Relaxed structures: Pb6S5Se

Biaxial strain was applied to Pb6S5Se in the (0001) plane. Positive strain is tensile. Indices refer to the conventional cell of the ordered crystal (P-3m1). On the cubic axes of the simpler crystal in which S and Se aren't told apart, (0001) is of the type {111}. The atoms and the rest of the lattice relaxed, so that the only stress is the imposed one.

Pb6S5Se (P-3m1), relaxed in PBE (Quantum ESPRESSO):
{"group": "P-3m1", "cell": {"a": 4.269, "c": 20.924}, "sites": [["Pb", "2c", 0, 0, 0.247], ["Pb", "2d", "1/3", "2/3", 0.4114], ["Pb", "2d", "1/3", "2/3", 0.9176], ["S", "1a", 0, 0, 0], ["S", "2d", "1/3", "2/3", 0.1647], ["S", "2d", "1/3", "2/3", 0.6706], ["Se", "1b", 0, 0, 0.5]]}

Pb6S5Se (P-3m1), -2.4% biaxial strain in the (0001) plane, relaxed in PBE (Quantum ESPRESSO):
{"group": "P-3m1", "cell": {"a": 4.167, "c": 21.42}, "sites": [["Pb", "2c", 0, 0, 0.2471], ["Pb", "2d", "1/3", "2/3", 0.4116], ["Pb", "2d", "1/3", "2/3", 0.9176], ["S", "1a", 0, 0, 0], ["S", "2d", "1/3", "2/3", 0.1648], ["S", "2d", "1/3", "2/3", 0.6705], ["Se", "1b", 0, 0, 0.5]]}

Pb6S5Se (P-3m1), -1.2% biaxial strain in the (0001) plane, relaxed in PBE (Quantum ESPRESSO):
{"group": "P-3m1", "cell": {"a": 4.218, "c": 21.174}, "sites": [["Pb", "2c", 0, 0, 0.247], ["Pb", "2d", "1/3", "2/3", 0.4115], ["Pb", "2d", "1/3", "2/3", 0.9176], ["S", "1a", 0, 0, 0], ["S", "2d", "1/3", "2/3", 0.1647], ["S", "2d", "1/3", "2/3", 0.6706], ["Se", "1b", 0, 0, 0.5]]}

Pb6S5Se (P-3m1), +1.2% biaxial strain in the (0001) plane, relaxed in PBE (Quantum ESPRESSO):
{"group": "P-3m1", "cell": {"a": 4.321, "c": 20.672}, "sites": [["Pb", "2c", 0, 0, 0.247], ["Pb", "2d", "1/3", "2/3", 0.4114], ["Pb", "2d", "1/3", "2/3", 0.9177], ["S", "1a", 0, 0, 0], ["S", "2d", "1/3", "2/3", 0.1647], ["S", "2d", "1/3", "2/3", 0.6707], ["Se", "1b", 0, 0, 0.5]]}

Pb6S5Se (P-3m1), +2.4% biaxial strain in the (0001) plane, relaxed in PBE (Quantum ESPRESSO):
{"group": "P-3m1", "cell": {"a": 4.372, "c": 20.42}, "sites": [["Pb", "2c", 0, 0, 0.2469], ["Pb", "2d", "1/3", "2/3", 0.4113], ["Pb", "2d", "1/3", "2/3", 0.9177], ["S", "1a", 0, 0, 0], ["S", "2d", "1/3", "2/3", 0.1647], ["S", "2d", "1/3", "2/3", 0.6707], ["Se", "1b", 0, 0, 0.5]]}

Pb6S5Se (P-3m1), +2.4% biaxial strain in the (0001) plane, other dimensions held, relaxed in PBE (Quantum ESPRESSO):
{"group": "P-3m1", "cell": {"a": 4.372, "c": 20.924}, "sites": [["Pb", "2c", 0, 0, 0.247], ["Pb", "2d", "1/3", "2/3", 0.4115], ["Pb", "2d", "1/3", "2/3", 0.9176], ["S", "1a", 0, 0, 0], ["S", "2d", "1/3", "2/3", 0.1647], ["S", "2d", "1/3", "2/3", 0.6706], ["Se", "1b", 0, 0, 0.5]]}
